Computed properties of VTa3Si4 (Pmm2)

VTa3Si4 was built from HfTi3Si4 (Pmm2; itself made from TiSi by substitution) by replacing Ti by Ta, then replacing Hf by V.

Method
Structure relaxed by PBE in the program VASP. Relaxed separately: the machine-learned potential PET-OMAD-S.

Computing times, on virtual CPUs of a shared server
Method | k-points | One run
PBE (VASP) | 12×5×8 | 3.6 min on 2 CPUs
PET-OMAD-S | n/a | under 1 s on 1 CPU
One run is the wall time to compute the 8-atom cell from scratch, at fixed geometry with those k-points, plus any analysis of its bands, orbitals and charges, which differs between methods.

The density of states is a broadened average over interpolated bands, and can be 20% or more from the value at the Fermi level itself.

Structure
The crystal is orthorhombic (Pmm2). Its primitive cell in extended XYZ format, in Å:
8
Lattice="3.1771 0 0 0 7.9572 0 0 0 4.8755" pbc="T T T"
Si 0 6.045 2.97
Si 0 1.912 2.97
Si 1.589 1.962 0.658
Si 1.589 5.995 0.658
Ta 0 3.979 4.761
Ta 1.589 3.979 2.349
Ta 0 0 4.773
V 1.589 0 2.344

Stability
At 0 K, PET-OMAD-S finds it unstable, with imaginary vibration in a supercell of 64 atoms (down to 57i cm⁻¹).

Properties
Property | Method and value
Formation energy (eV/atom) | PBE gives −0.282, PET-OMAD-S gives −0.354
Volume per atom (Å³) | PBE gives 15.41, PET-OMAD-S gives 14.94
Bulk modulus (GPa) | PET-OMAD-S gives 184
Density of states at E_F (states/eV per atom) | PBE gives 0.42

It has no band gap in PBE, and the states at the Fermi level are mainly Ta d and V d.